Relaxed structures: ScGa2BN4

In ScGa2BN4, every Sc atom was replaced by Y or In. Each began in the structure of ScGa2BN4, and the atoms and the lattice relaxed within its symmetry.

InGa2BN4 (Pm), unstable to distortion according to a learned potential, relaxed in PBE (VASP):
{"group": "Pm", "cell": {"a": 5.048, "b": 3.13, "c": 5.58, "beta": 90.35}, "sites": [["B", "1a", 0.9927, 0, 0.8497], ["Ga", "1a", 0.4964, 0, 0.1451], ["Ga", "1b", 0.5052, 0.5, 0.6821], ["In", "1b", 0.0046, 0.5, 0.3391], ["N", "1a", 0.1154, 0, 0.0972], ["N", "1a", 0.6799, 0, 0.8333], ["N", "1b", 0.11, 0.5, 0.7162], ["N", "1b", 0.5758, 0.5, 0.3374]]}

YGa2BN4 (Pm), held on the lattice of ScGa2BN4, relaxed in PBE (VASP):
{"group": "Pm", "cell": {"a": 4.879, "b": 3.131, "c": 5.623, "beta": 90.06}, "sites": [["B", "1a", 0.0003, 0, 0.8474], ["Ga", "1a", 0.4997, 0, 0.1403], ["Ga", "1b", 0.505, 0.5, 0.6872], ["N", "1a", 0.1102, 0, 0.0932], ["N", "1a", 0.6793, 0, 0.8303], ["N", "1b", 0.1117, 0.5, 0.7233], ["N", "1b", 0.5562, 0.5, 0.3391], ["Y", "1b", 0.0175, 0.5, 0.3392]]}
